Relaxed structures: AuSnSb

The Sn and Sb atoms of AuSnSb were arranged in different patterns on the sites that they share. All patterns used one cell of 12 atoms with 8 of these sites, and the atoms and the lattice relaxed.

AuSnSb (F-43m), relaxed in optPBE-vdW (VASP):
{"group": "F-43m", "cell": {"a": 6.888}, "sites": [["Au", "4a", 0, 0, 0], ["Sb", "4c", 0.25, 0.25, 0.25], ["Sn", "4d", 0.25, 0.25, 0.75]]}

AuSnSb (P-43m), relaxed in PBEsol (VASP):
{"group": "P-43m", "cell": {"a": 6.719}, "sites": [["Au", "4e", 0.252, 0.252, 0.252], ["Sb", "1a", 0, 0, 0], ["Sb", "3d", 0, 0, 0.5], ["Sn", "1b", 0.5, 0.5, 0.5], ["Sn", "3c", 0, 0.5, 0.5]]}

AuSnSb (P-43m), relaxed in optPBE-vdW (VASP):
{"group": "P-43m", "cell": {"a": 6.879}, "sites": [["Au", "4e", 0.2523, 0.2523, 0.2523], ["Sb", "1a", 0, 0, 0], ["Sb", "3d", 0, 0, 0.5], ["Sn", "1b", 0.5, 0.5, 0.5], ["Sn", "3c", 0, 0.5, 0.5]]}

AuSnSb (P4222), relaxed in PBEsol (VASP):
{"group": "P4_222", "cell": {"a": 6.727, "c": 6.71}, "sites": [["Au", "4n", 0.2478, 0.2478, 0.25], ["Sb", "2b", 0.5, 0.5, 0], ["Sb", "2c", 0, 0.5, 0], ["Sn", "2a", 0, 0, 0], ["Sn", "2d", 0, 0.5, 0.5]]}

AuSnSb (P4222), relaxed in optPBE-vdW (VASP):
{"group": "P4_222", "cell": {"a": 6.888, "c": 6.867}, "sites": [["Au", "4n", 0.2475, 0.2475, 0.25], ["Sb", "2b", 0.5, 0.5, 0], ["Sb", "2c", 0, 0.5, 0], ["Sn", "2a", 0, 0, 0], ["Sn", "2d", 0, 0.5, 0.5]]}

AuSnSb (P4/nmm), relaxed in r2SCAN (VASP):
{"group": "P4/nmm", "origin": 2, "cell": {"a": 4.784, "c": 6.798}, "sites": [["Au", "2c", 0.25, 0.25, 0.2426], ["Sb", "2b", 0.25, 0.75, 0.5], ["Sn", "2a", 0.25, 0.75, 0]]}

AuSnSb (P4/nmm), relaxed in PBEsol (VASP):
{"group": "P4/nmm", "origin": 2, "cell": {"a": 4.746, "c": 6.73}, "sites": [["Au", "2c", 0.25, 0.25, 0.2456], ["Sb", "2b", 0.25, 0.75, 0.5], ["Sn", "2a", 0.25, 0.75, 0]]}

AuSnSb (P4/nmm), relaxed in optPBE-vdW (VASP):
{"group": "P4/nmm", "origin": 2, "cell": {"a": 4.855, "c": 6.899}, "sites": [["Au", "2c", 0.25, 0.25, 0.2448], ["Sb", "2b", 0.25, 0.75, 0.5], ["Sn", "2a", 0.25, 0.75, 0]]}
